Relaxed structures: TaNbN2

In TaNbN2, every Ta atom was replaced by Ti or Ru. Each began in the structure of TaNbN2, and the atoms and the lattice relaxed within its symmetry.

TaNbN2 (P2/m), unstable to distortion according to a learned potential, relaxed in r2SCAN (VASP):
{"group": "P2/m", "cell": {"a": 5.5, "b": 3.1, "c": 7.589, "beta": 90.58}, "sites": [["N", "1a", 0, 0, 0], ["N", "1e", 0.5, 0.5, 0], ["N", "2m", 0.3562, 0, 0.6647], ["N", "2n", 0.1904, 0.5, 0.3284], ["Nb", "1c", 0, 0, 0.5], ["Nb", "2n", 0.1631, 0.5, 0.8177], ["Ta", "1h", 0.5, 0.5, 0.5], ["Ta", "2m", 0.3193, 0, 0.1467]]}

RuNbN2 (P2/m), unstable to distortion according to a learned potential, relaxed in r2SCAN (VASP):
{"group": "P2/m", "cell": {"a": 4.92, "b": 3.195, "c": 7.862, "beta": 95.06}, "sites": [["N", "1a", 0, 0, 0], ["N", "1e", 0.5, 0.5, 0], ["N", "2m", 0.3379, 0, 0.3384], ["N", "2n", 0.1704, 0.5, 0.667], ["Nb", "1c", 0, 0, 0.5], ["Nb", "2n", 0.1916, 0.5, 0.1569], ["Ru", "1h", 0.5, 0.5, 0.5], ["Ru", "2m", 0.3242, 0, 0.8222]]}

RuNbN2 (P2/m), held on the lattice of TaNbN2, relaxed in LDA (VASP):
{"group": "P2/m", "cell": {"a": 5.351, "b": 3.081, "c": 7.543, "beta": 90.06}, "sites": [["N", "1a", 0, 0, 0], ["N", "1e", 0.5, 0.5, 0], ["N", "2m", 0.3188, 0, 0.6681], ["N", "2n", 0.1772, 0.5, 0.3337], ["Nb", "1c", 0, 0, 0.5], ["Nb", "2n", 0.1942, 0.5, 0.8599], ["Ru", "1h", 0.5, 0.5, 0.5], ["Ru", "2m", 0.3069, 0, 0.1805]]}

RuNbN2 (P2/m), held on the lattice of TaNbN2, relaxed in r2SCAN (VASP):
{"group": "P2/m", "cell": {"a": 5.501, "b": 3.1, "c": 7.588, "beta": 90.58}, "sites": [["N", "1a", 0, 0, 0], ["N", "1e", 0.5, 0.5, 0], ["N", "2m", 0.2961, 0, 0.673], ["N", "2n", 0.1748, 0.5, 0.3385], ["Nb", "1c", 0, 0, 0.5], ["Nb", "2n", 0.196, 0.5, 0.8681], ["Ru", "1h", 0.5, 0.5, 0.5], ["Ru", "2m", 0.3054, 0, 0.1855]]}
